Relaxed structures: InB2N3

A uniaxial stress strained InB2N3 along [0001]. Positive strain is tensile. Indices refer to the conventional cell of the ordered crystal (P3m1). The atoms and the rest of the lattice relaxed, so that the only stress is the imposed one.

InB2N3 (P3m1), -1.2% uniaxial strain along [0001], relaxed in PBEsol:
{"group": "P3m1", "cell": {"a": 2.856, "c": 14.613}, "sites": [["B", "1b", "1/3", "2/3", 0.1716], ["B", "1c", "2/3", "1/3", 0.0302], ["B", "1c", "2/3", "1/3", 0.3122], ["B", "1c", "2/3", "1/3", 0.6706], ["In", "1b", "1/3", "2/3", 0.4917], ["In", "1b", "1/3", "2/3", 0.8509], ["N", "1b", "1/3", "2/3", 0.2746], ["N", "1b", "1/3", "2/3", 0.6362], ["N", "1b", "1/3", "2/3", 0.9956], ["N", "1c", "2/3", "1/3", 0.134], ["N", "1c", "2/3", "1/3", 0.4118], ["N", "1c", "2/3", "1/3", 0.7708]]}

InB2N3 (P3m1), -2.4% uniaxial strain along [0001], relaxed in PBEsol:
{"group": "P3m1", "cell": {"a": 2.865, "c": 14.435}, "sites": [["B", "1b", "1/3", "2/3", 0.1715], ["B", "1c", "2/3", "1/3", 0.0297], ["B", "1c", "2/3", "1/3", 0.3122], ["B", "1c", "2/3", "1/3", 0.6704], ["In", "1b", "1/3", "2/3", 0.4916], ["In", "1b", "1/3", "2/3", 0.8506], ["N", "1b", "1/3", "2/3", 0.2749], ["N", "1b", "1/3", "2/3", 0.6362], ["N", "1b", "1/3", "2/3", 0.9953], ["N", "1c", "2/3", "1/3", 0.1339], ["N", "1c", "2/3", "1/3", 0.4124], ["N", "1c", "2/3", "1/3", 0.7712]]}

InB2N3 (P3m1), -3.6% uniaxial strain along [0001], relaxed in PBEsol:
{"group": "P3m1", "cell": {"a": 2.874, "c": 14.258}, "sites": [["B", "1b", "1/3", "2/3", 0.1712], ["B", "1c", "2/3", "1/3", 0.0293], ["B", "1c", "2/3", "1/3", 0.3121], ["B", "1c", "2/3", "1/3", 0.6702], ["In", "1b", "1/3", "2/3", 0.4916], ["In", "1b", "1/3", "2/3", 0.8503], ["N", "1b", "1/3", "2/3", 0.2752], ["N", "1b", "1/3", "2/3", 0.6364], ["N", "1b", "1/3", "2/3", 0.9952], ["N", "1c", "2/3", "1/3", 0.134], ["N", "1c", "2/3", "1/3", 0.413], ["N", "1c", "2/3", "1/3", 0.7715]]}

InB2N3 (P3m1), -3.6% uniaxial strain along [0001], other dimensions held, relaxed in PBEsol:
{"group": "P3m1", "cell": {"a": 2.848, "c": 14.258}, "sites": [["B", "1b", "1/3", "2/3", 0.1711], ["B", "1c", "2/3", "1/3", 0.0294], ["B", "1c", "2/3", "1/3", 0.3118], ["B", "1c", "2/3", "1/3", 0.67], ["In", "1b", "1/3", "2/3", 0.492], ["In", "1b", "1/3", "2/3", 0.8509], ["N", "1b", "1/3", "2/3", 0.2751], ["N", "1b", "1/3", "2/3", 0.6364], ["N", "1b", "1/3", "2/3", 0.9955], ["N", "1c", "2/3", "1/3", 0.1341], ["N", "1c", "2/3", "1/3", 0.4125], ["N", "1c", "2/3", "1/3", 0.7713]]}
